Ru3CuSi2 (P4/mmm)

This crystal was derived from Ru3ZnSi2 (P4/mmm) by replacing Zn by Cu.

Method
Our DFT code relaxed the cell in r2SCAN, with our DFT code's soft PAW datasets, plane waves to 500 eV, Gaussian smearing of 0.1 eV. A copy was also relaxed with PBEsol (our DFT code).

Computing times, on virtual CPUs of a shared AMD EPYC server
Method | k-points | One run
r2SCAN (our DFT code) | 13×13×4 | 33 s on 1 CPU
PBEsol (our DFT code) | 13×13×4 | 26 s on 1 CPU
r2SCAN-L (VASP) | 13×13×4 | not given
SCAN (VASP) | 13×13×4 | not given
HSE06 (our DFT code) | 11×11×3 | 29 s on 4 CPUs
One run is the wall time to compute the 6-atom cell from scratch, at fixed geometry with those k-points, plus any analysis of its bands, orbitals and charges, which differs between methods.

The plasma energy is the unscreened one, from the bands' slopes on the Fermi surface, which was sampled on a fine grid of its own, and not on the k-mesh. It is not the plasmon's energy, which is shifted by transitions between bands. Among metals that have been measured, Drude fits to optical data mostly come within 10% of such values for simple and noble metals. They are up to about 40% lower for transition metals and their compounds, and lower still for strongly correlated ones. The mean over directions is a root mean square, and can be far from the value in any one direction: here the values in the basal plane and along c differ by a factor of up to 1.8. The product ρλ of resistivity and mean free path follows from the Fermi surface alone, which was sampled on a fine grid of its own, and not on the k-mesh. It assumes one mean free path λ for all electrons, and gives neither ρ nor λ by itself. The smaller it is, the less resistivity a thin film's or wire's surfaces add. As a guide to real films it is rough: among metals that have been measured, fits to resistivity against thickness match it for some, and are larger for most, at times tenfold. The mean over directions is a harmonic one, and can be far from the value in any one direction: here the values in the basal plane and along c differ by a factor of up to 2.6.

Properties
Property | Method and value
Formation energy (eV/atom) | r2SCAN gives −0.362, PBEsol gives −0.389
Volume per atom (Å³) | r2SCAN gives 12.49, PBEsol gives 12.40
Drude plasma energy (mean over directions), in eV | r2SCAN gives 5.96, PBEsol gives 5.89
Resistivity times mean free path, ρλ (mean over directions), in 10⁻¹⁶ Ω m² | r2SCAN gives 7.83, PBEsol gives 7.77

It has no band gap in r2SCAN, and the states at the Fermi level are mainly Ru d. It has none in HSE06 either.

Stability
At 0 K, PBEsol finds an imaginary vibration in a supercell of 192 atoms, which may only come from too few k-points.

Structure
data_Ru3CuSi2
_symmetry_space_group_name_H-M 'P4/mmm'
_symmetry_Int_Tables_number 123
_cell_length_a 2.9
_cell_length_b 2.9
_cell_length_c 8.908
_cell_angle_alpha 90
_cell_angle_beta 90
_cell_angle_gamma 90
loop_
_atom_site_label
_atom_site_fract_x
_atom_site_fract_y
_atom_site_fract_z
Si1 0.5 0.5 0.1693
Cu1 0.5 0.5 0.5
Ru1 0 0 0
Ru2 0 0 0.3166